Magnetic moments of BaGdGe (Pnma)

The starting structure is that of BaCaGe (Pnma), with Ca replaced by Gd.

Method
VASP relaxed the atoms and the lattice in PBE+U, with PBE PAW potentials (Ge_d, Ba_sv_GW, Gd), a 520 eV cutoff, Gaussian smearing of 0.1 eV, U = 6 eV on Gd f and 3×5×3 k-points along the computed cell's own vectors. The spins are collinear and spin–orbit coupling is left out, so no moment has an orbital part. An atom's moment is the part within a sphere round it, so the atoms' moments needn't add up to the cell's. In a test, a search of spin orders like the one below ended with antiparallel spins for three in four known antiferromagnets, and with parallel ones for seven in eight ferromagnets.

Computing times, on virtual CPUs of a shared server
Method | k-points | Work | Runs | Total CPU time
PBE+U (VASP) | 3×5×3 | 1 cell of 12 atoms, relaxed | 7 | 19 h
A total includes any relaxation, mostly from another method's geometry, and further runs for band edges, spin states, other properties or references, whose cells and meshes can differ.

The PBE+U formation energy is against the pure elements, each relaxed by the same method, and has no fitted corrections. In a test on known compounds, such values lay typically 0.05 eV per atom from measured enthalpies, and over 0.18 in one case of ten. It doesn't show whether the crystal is stable against other compounds.

Structure
The crystal is orthorhombic (Pnma). Its 12-atom cell in POSCAR format:
BaGdGe
1.0
8.7456 0 0
0 4.999 0
0 0 8.8831
Ge Ba Gd
4 4 4
Direct
0.2941 0.25 0.8853
0.2059 0.75 0.3853
0.7941 0.25 0.6147
0.7059 0.75 0.1147
0.0242 0.25 0.1628
0.9758 0.75 0.8372
0.5242 0.25 0.3372
0.4758 0.75 0.6628
0.8621 0.75 0.4277
0.6379 0.25 0.9277
0.3621 0.75 0.0723
0.1379 0.25 0.5723

Spin moments in μB, in the same order of atoms:
PBE+U: −0.08 −0.08 −0.08 −0.08 0.06 0.06 0.06 0.06 7.11 7.11 7.11 7.11

Results
Property | Method and value
Net spin moment of the 12-atom cell | PBE+U gives 31.94 μB
Formation energy | PBE+U gives −0.533 eV/atom
Volume | PBE+U gives 32.36 Å³ per atom

In PBE+U the state given has parallel spins, and no gap or one of under 0.1 eV. Its spins started with sizes of 7 μB on Gd. The crystal was first relaxed from a start with parallel spins, and two other patterns of signs were then tried at that geometry. The first state is the one given. The nearest other had antiparallel spins that cancel, and lay 18 meV per atom of Gd above it. An order that wasn't tried may lie lower. The relaxation kept the symmetry of the atoms and their starting spins. Any distortions of under 0.02 Å were then averaged out.